Relaxed structures: GdOs2

One point defect at a time was put into GdOs2: Gd vacancy; Os vacancy (site 2 of 2). The perfect cell has 36 atoms. Its lattice was held, and the atoms relaxed.

A neutral Gd vacancy in GdOs2 (P63/mmc), 36-atom cell, spin-polarized, relaxed in PBEsol:
{"group": "P31m", "cell": {"a": 9.105, "c": 8.867}, "sites": [["Gd", "1a", 0, 0, 0.4092], ["Gd", "2b", "1/3", "2/3", 0.0658], ["Gd", "2b", "1/3", "2/3", 0.4368], ["Gd", "3c", 0, 0.3017, 0.9429], ["Gd", "3c", 0, 0.3288, 0.5667], ["Os", "3c", 0, 0.4958, 0.2504], ["Os", "3c", 0, 0.6483, 0.001], ["Os", "3c", 0, 0.6629, 0.4993], ["Os", "3c", 0, 0.8382, 0.7428], ["Os", "6d", 0.1624, 0.332, 0.2492], ["Os", "6d", 0.1674, 0.6611, 0.7526]]}

A neutral Gd vacancy in GdOs2 (P63/mmc), 36-atom cell, spin-polarized, relaxed in r2SCAN:
{"group": "P31m", "cell": {"a": 9.156, "c": 8.969}, "sites": [["Gd", "1a", 0, 0, 0.5926], ["Gd", "2b", "1/3", "2/3", 0.5632], ["Gd", "2b", "1/3", "2/3", 0.934], ["Gd", "3c", 0, 0.6712, 0.4328], ["Gd", "3c", 0, 0.7021, 0.0564], ["Os", "3c", 0, 0.1618, 0.2587], ["Os", "3c", 0, 0.338, 0.501], ["Os", "3c", 0, 0.3541, 0.999], ["Os", "3c", 0, 0.5043, 0.7501], ["Os", "6d", 0.1625, 0.8305, 0.7507], ["Os", "6d", 0.1672, 0.5062, 0.2467]]}

A neutral Os vacancy (site 2 of 2) in GdOs2 (P63/mmc), 36-atom cell, spin-polarized, relaxed in PBEsol:
{"group": "Amm2", "cell": {"a": 8.867, "b": 15.77, "c": 9.105}, "sites": [["Gd", "4c", 0.1869, 0, 0.3378], ["Gd", "4c", 0.3135, 0, 0.0009], ["Gd", "8f", 0.1847, 0.1677, 0.8358], ["Gd", "8f", 0.318, 0.1642, 0.4997], ["Os", "2a", 0, 0, 0.8306], ["Os", "4c", 0.2534, 0, 0.6801], ["Os", "4d", 0, 0.0797, 0.0819], ["Os", "4d", 0, 0.0864, 0.581], ["Os", "4d", 0, 0.1658, 0.3329], ["Os", "4d", 0, 0.2467, 0.5803], ["Os", "4e", 0.5, 0.0777, 0.2422], ["Os", "4e", 0.5, 0.0829, 0.7469], ["Os", "4e", 0.5, 0.167, 0.9916], ["Os", "4e", 0.5, 0.2493, 0.7487], ["Os", "8f", 0.2497, 0.1682, 0.1706]]}

A neutral Os vacancy (site 2 of 2) in GdOs2 (P63/mmc), 36-atom cell, spin-polarized, relaxed in r2SCAN:
{"group": "Amm2", "cell": {"a": 8.969, "b": 15.858, "c": 9.156}, "sites": [["Gd", "4c", 0.1867, 0, 0.668], ["Gd", "4c", 0.3135, 0, 0.0048], ["Gd", "8f", 0.1817, 0.1639, 0.1677], ["Gd", "8f", 0.3157, 0.1679, 0.5034], ["Os", "2b", 0.5, 0, 0.4942], ["Os", "4c", 0.2466, 0, 0.3483], ["Os", "4d", 0, 0.0775, 0.9067], ["Os", "4d", 0, 0.0821, 0.4143], ["Os", "4d", 0, 0.1677, 0.6558], ["Os", "4d", 0, 0.2492, 0.9155], ["Os", "4e", 0.5, 0.079, 0.7479], ["Os", "4e", 0.5, 0.0869, 0.2467], ["Os", "4e", 0.5, 0.1658, 0.9964], ["Os", "4e", 0.5, 0.2459, 0.2461], ["Os", "8f", 0.2503, 0.1682, 0.8394]]}
